K4GaTaCl12 (R-3m)

This crystal was modelled from K4AlTaCl12 (R-3m; itself made from K2TiCl6 by substitution) by replacing Al by Ga.

We optimised the atoms and lattice with plane-wave PBEsol in VASP, keeping the symmetry. We then ran the hybrid HSE06@PBE (GPAW) on the result. For comparison we relaxed it with the machine-learned potential PET-MAD-S 1.6.

Computing times, on virtual CPUs of a shared server
Method | k-points | One run
PBEsol (VASP) | 4×4×4 | not given
HSE06@PBE (GPAW) | 2×2×2 | 6 min on 4 CPUs
PET-MAD-S 1.6 | n/a | under 1 s on 1 CPU
One run is the wall time to compute the 18-atom cell from scratch, at fixed geometry with those k-points, plus any analysis of its bands, orbitals and charges, which differs between methods.

A machine-learned potential finds that this structure, once disturbed, distorts and gains at least 12 meV per atom.

Band gap (eV): PBEsol gives 1.42, HSE06@PBE gives 2.98
Formation energy (eV/atom): PBEsol gives −1.631, PET-MAD-S 1.6 gives −1.865
Volume per atom (Å³): PBEsol gives 27.14, PET-MAD-S 1.6 gives 27.68
Harmonic-mean hole mass (m_e): PBEsol gives 2.12

In PBEsol the gap is direct; the valence edge is mainly Cl p; the conduction edge is mainly Ta d.

At 0 K, PET-MAD-S 1.6 finds it unstable, with imaginary vibration at the zone centre (down to 46i cm⁻¹).

The crystal is trigonal, R-3m (No. 166, hexagonal axes), with a = 6.954 Å, c = 34.996 Å. Its sites are Ga 3a (0, 0, 0); Cl 18h (0.0144, 0.5072, 0.1279), 18h (0.3200, 0.1600, 0.0396); K 6c (0, 0, 0.3613), 6c (0, 0, 0.1077); Ta 3b (0, 0, 1/2). Ta has 6 Cl at 2.35 Å; Ga has 6 Cl at 2.37 Å.